Computed properties of LiRhSi2O6 (R3)

LiRhSi2O6 was built from LiIrPb2O6 (R3) by replacing Pb by Si, then replacing Ir by Rh.

Method
HSE06: hybrid DFT (our DFT code), gave the structure
G0W0@HSE06: many-body GW (VASP), at the HSE06 geometry
r2SCAN: meta-GGA DFT (our DFT code), relaxed for itself

Computing times, on virtual CPUs of a shared AMD EPYC server
Method | k-points | One run
HSE06 (our DFT code) | 8×8×8 | 75 s on 4 CPUs
HSE06 (VASP) | 3×3×3 | not given
r2SCAN (our DFT code) | 8×8×8 | 64 s on 1 CPU
r2SCAN (our DFT code, second run) | 8×8×8 | 37 s on 1 CPU
G0W0@HSE06 (VASP) | 4×4×4 | not given
G0W0+BSE (VASP) | 8×8×8 | not given
One run is the wall time to compute the 10-atom cell from scratch, at fixed geometry with those k-points, plus any analysis of its bands, orbitals and charges, which differs between methods. Semilocal runs correct the energies, forces and stresses of HSE06 (VASP) for a coarse k-mesh, and a single run's time leaves them out. The time of a method with +BSE in its name includes its semilocal bands and screening, but not the run whose gap it borrows.

The G0W0@HSE06 gap is rough, as its basis and k-mesh aren't fully converged.

Structure
data_LiRhSi2O6
_symmetry_space_group_name_H-M 'R3'
_symmetry_Int_Tables_number 146
_cell_length_a 4.798
_cell_length_b 4.798
_cell_length_c 12.584
_cell_angle_alpha 90
_cell_angle_beta 90
_cell_angle_gamma 120
loop_
_atom_site_label
_atom_site_fract_x
_atom_site_fract_y
_atom_site_fract_z
Li1 0 0 0.002
O1 0.2772 0.3379 0.2893
O2 0.3261 0.0555 0.1233
Rh1 0 0 0.5198
Si1 0 0 0.2136
Si2 0 0 0.7235

Li has 6 O at 1.97 to 2.11 Å; Si has 6 O at 1.72 to 1.94 Å; Rh has 6 O at 1.95 to 2.04 Å.

Properties
Band gap (eV): HSE06 gives 4.57, G0W0@HSE06 gives 5.58, r2SCAN gives 2.83
Formation energy (eV/atom): HSE06 gives −2.083, r2SCAN gives −2.154
Volume per atom (Å³): HSE06 gives 8.36, r2SCAN gives 8.43
Harmonic-mean electron mass (m_e): HSE06 gives 2.328, r2SCAN gives 2.473
Harmonic-mean hole mass (m_e): HSE06 gives 3.17, r2SCAN gives 3.10

In HSE06 the gap is indirect. PBEsol+DMFT in the program w2dynamics has no result, as its self-consistent loop didn't settle. Excitons were added by the Bethe-Salpeter equation (G0W0+BSE, in VASP), on r2SCAN bands moved rigidly to the gap of G0W0@HSE06. In tests, such excitons' binding energies lay 10 to 90% above those of published calculations. The ions are held still. In a polar crystal their screening weakens the real binding, at times severalfold if it is well under 1 eV. The equation's k-mesh and limited bands can put its refractive index 5% off, or 10% near the absorption edge. Too narrow a borrowed gap puts the excitons too low by as much, and an index too high. In G0W0+BSE, the lowest direct exciton's binding energy is 2.78 eV, the lowest bright exciton's energy is 2.88 eV and the mean refractive index at 589 nm is 1.99. The binding energy counts from the smallest direct gap, and that exciton is dark or weak.

Stability
At 0 K, the machine-learned potential CHGNet 0.3.0 finds no imaginary vibration in a supercell of 80 atoms.